Crystal record: Zn5HgSe6 (P1)

Zn5HgSe6 was modelled from HgSe (P3221) by replacing 83.3% of the Hg by Zn in an ordered pattern.

Method
We optimised the atoms and lattice with plane-wave rev-vdW-DF2 in VASP. We then ran G0W0@r2SCAN (VASP) on the result. For comparison we relaxed it with the machine-learned potential PET-OMat-S+D3(BJ).

Computing times, on virtual CPUs of a shared AMD EPYC server
Method | k-points | One run
rev-vdW-DF2 (VASP) | 6×6×6 | 3.1 min on 12 CPUs
r2SCAN+D3(BJ) (VASP) | 6×6×6 | 6.1 min on 16 CPUs
HSE06+D3(BJ) (VASP) | 3×3×3 | 13 min on 16 CPUs
G0W0@r2SCAN (VASP) | 3×3×3 | 57 min on 16 CPUs
PET-OMat-S+D3(BJ) | n/a | under 1 s on 1 CPU
One run is the wall time to compute the 12-atom cell from scratch, at fixed geometry with those k-points, plus any analysis of its bands, orbitals and charges, which differs between methods.

The G0W0@r2SCAN gap is rough, as its basis and k-mesh aren't fully converged. Spin-orbit coupling is left out of the properties listed below, though the crystal holds Hg.

Structure
The crystal is triclinic (P1). Its primitive cell in extended XYZ format, in Å:
12
Lattice="-4.0614 0.0457 -0.0393 -0.0791 6.957 -0.0321 1.9805 -3.459 -9.2239" pbc="T T T"
Se -0.309 3.558 -7.625
Se -2.111 -0.016 -7.673
Se -3.036 5.105 -1.775
Se -1.057 1.702 -1.558
Se -1.148 5.227 -4.67
Se -3.106 1.782 -4.664
Zn -0.26 3.457 -3.157
Zn -2.166 0.028 -3.141
Zn 0.996 -1.788 -6.111
Zn -1.011 1.582 -6.147
Zn -3.004 1.936 -0.049
Hg 1.181 2.191 -9.238

Properties
Property | rev-vdW-DF2 | G0W0@r2SCAN | PET-OMat-S+D3(BJ)
Band gap (eV) | 0.30 | 1.34 | n/a
Formation energy (eV/atom) | −0.460 | n/a | −0.456
Volume per atom (Å³) | 21.80 | n/a | 21.25
Bulk modulus (GPa) | n/a | n/a | 65

In rev-vdW-DF2 the gap is indirect; the valence edge is mainly Se p; the conduction edge is mainly Zn s, Se p and Se s.

Stability
At 0 K, PET-OMat-S+D3(BJ) finds no imaginary vibration in a supercell of 48 atoms.